Relaxed structures: KNaLiVSe4

In KNaLiVSe4, every Se atom was replaced by S or Te. Each began in the structure of KNaLiVSe4, and the atoms and the lattice relaxed within its symmetry.

KNaLiVSe4 (I-4), relaxed in LDA (GPAW):
{"group": "I-4", "cell": {"a": 7.035, "c": 8.126}, "sites": [["K", "2a", 0, 0, 0], ["Li", "2c", 0, 0.5, 0.25], ["Na", "2d", 0, 0.5, 0.75], ["Se", "8g", 0.1713, 0.2031, 0.3442], ["V", "2b", 0, 0, 0.5]]}

KNaLiVSe4 (I-4), relaxed in WC (SIESTA):
{"group": "I-4", "cell": {"a": 7.191, "c": 8.337}, "sites": [["K", "2a", 0, 0, 0], ["Li", "2c", 0, 0.5, 0.25], ["Na", "2d", 0, 0.5, 0.75], ["Se", "8g", 0.1703, 0.2014, 0.3458], ["V", "2b", 0, 0, 0.5]]}

KNaLiVS4 (I-4), relaxed in PBEsol (our DFT code):
{"group": "I-4", "cell": {"a": 6.777, "c": 8.142}, "sites": [["K", "2a", 0, 0, 0], ["Li", "2c", 0, 0.5, 0.25], ["Na", "2d", 0, 0.5, 0.75], ["S", "8g", 0.1655, 0.2023, 0.3508], ["V", "2b", 0, 0, 0.5]]}

KNaLiVS4 (I-4), relaxed in LDA (GPAW):
{"group": "I-4", "cell": {"a": 6.69, "c": 7.898}, "sites": [["K", "2a", 0, 0, 0], ["Li", "2c", 0, 0.5, 0.25], ["Na", "2d", 0, 0.5, 0.75], ["S", "8g", 0.1683, 0.2023, 0.3478], ["V", "2b", 0, 0, 0.5]]}

KNaLiVS4 (I-4), relaxed in WC (SIESTA):
{"group": "I-4", "cell": {"a": 6.833, "c": 8.096}, "sites": [["K", "2a", 0, 0, 0], ["Li", "2c", 0, 0.5, 0.25], ["Na", "2d", 0, 0.5, 0.75], ["S", "8g", 0.1668, 0.2005, 0.3496], ["V", "2b", 0, 0, 0.5]]}

KNaLiVTe4 (I-4), relaxed in PBEsol (our DFT code):
{"group": "I-4", "cell": {"a": 7.755, "c": 8.766}, "sites": [["K", "2a", 0, 0, 0], ["Li", "2c", 0, 0.5, 0.25], ["Na", "2d", 0, 0.5, 0.75], ["Te", "8g", 0.1726, 0.2039, 0.3421], ["V", "2b", 0, 0, 0.5]]}

KNaLiVTe4 (I-4), relaxed in LDA (GPAW):
{"group": "I-4", "cell": {"a": 7.642, "c": 8.524}, "sites": [["K", "2a", 0, 0, 0], ["Li", "2c", 0, 0.5, 0.25], ["Na", "2d", 0, 0.5, 0.75], ["Te", "8g", 0.1751, 0.2041, 0.3401], ["V", "2b", 0, 0, 0.5]]}

KNaLiVTe4 (I-4), relaxed in r2SCAN+D3(BJ) (our DFT code):
{"group": "I-4", "cell": {"a": 7.748, "c": 8.867}, "sites": [["K", "2a", 0, 0, 0], ["Li", "2c", 0, 0.5, 0.25], ["Na", "2d", 0, 0.5, 0.75], ["Te", "8g", 0.1749, 0.204, 0.3442], ["V", "2b", 0, 0, 0.5]]}

KNaLiVTe4 (I-4), relaxed in WC (SIESTA):
{"group": "I-4", "cell": {"a": 7.826, "c": 8.666}, "sites": [["K", "2a", 0, 0, 0], ["Li", "2c", 0, 0.5, 0.25], ["Na", "2d", 0, 0.5, 0.75], ["Te", "8g", 0.1748, 0.2024, 0.3403], ["V", "2b", 0, 0, 0.5]]}

KNaLiVS4 (I-4), held on the lattice of KNaLiVSe4, relaxed in r2SCAN (our DFT code):
{"group": "I-4", "cell": {"a": 7.163, "c": 8.567}, "sites": [["K", "2a", 0, 0, 0], ["Li", "2c", 0, 0.5, 0.25], ["Na", "2d", 0, 0.5, 0.75], ["S", "8g", 0.1572, 0.1932, 0.3555], ["V", "2b", 0, 0, 0.5]]}

KNaLiVS4 (I-4), held on the lattice of KNaLiVSe4, relaxed in PBEsol (our DFT code):
{"group": "I-4", "cell": {"a": 7.133, "c": 8.362}, "sites": [["K", "2a", 0, 0, 0], ["Li", "2c", 0, 0.5, 0.25], ["Na", "2d", 0, 0.5, 0.75], ["S", "8g", 0.1559, 0.1944, 0.3525], ["V", "2b", 0, 0, 0.5]]}

KNaLiVS4 (I-4), held on the lattice of KNaLiVSe4, relaxed in LDA (GPAW):
{"group": "I-4", "cell": {"a": 7.035, "c": 8.126}, "sites": [["K", "2a", 0, 0, 0], ["Li", "2c", 0, 0.5, 0.25], ["Na", "2d", 0, 0.5, 0.75], ["S", "8g", 0.1589, 0.1943, 0.3493], ["V", "2b", 0, 0, 0.5]]}

KNaLiVS4 (I-4), held on the lattice of KNaLiVSe4, relaxed in WC (SIESTA):
{"group": "I-4", "cell": {"a": 7.191, "c": 8.337}, "sites": [["K", "2a", 0, 0, 0], ["Li", "2c", 0, 0.5, 0.25], ["Na", "2d", 0, 0.5, 0.75], ["S", "8g", 0.1574, 0.1923, 0.3514], ["V", "2b", 0, 0, 0.5]]}
